Relaxed structures: CoPd4Ni8

In CoPd4Ni8, every Pd atom was replaced by In or Pt. Each began in the structure of CoPd4Ni8, and the atoms and the lattice relaxed within its symmetry.

CoIn4Ni8 (C2/m), held on the lattice of CoPd4Ni8, spin-polarized, relaxed in PBEsol (VASP):
{"group": "C2/m", "cell": {"a": 8.081, "b": 3.611, "c": 10.535, "beta": 94.55}, "sites": [["Co", "2a", 0, 0, 0], ["In", "4i", 0.1152, 0.5, 0.1522], ["In", "4i", 0.1516, 0, 0.5539], ["Ni", "4i", 0.0393, 0.5, 0.3776], ["Ni", "4i", 0.0774, 0, 0.7798], ["Ni", "4i", 0.1926, 0.5, 0.927], ["Ni", "4i", 0.2336, 0, 0.3001]]}
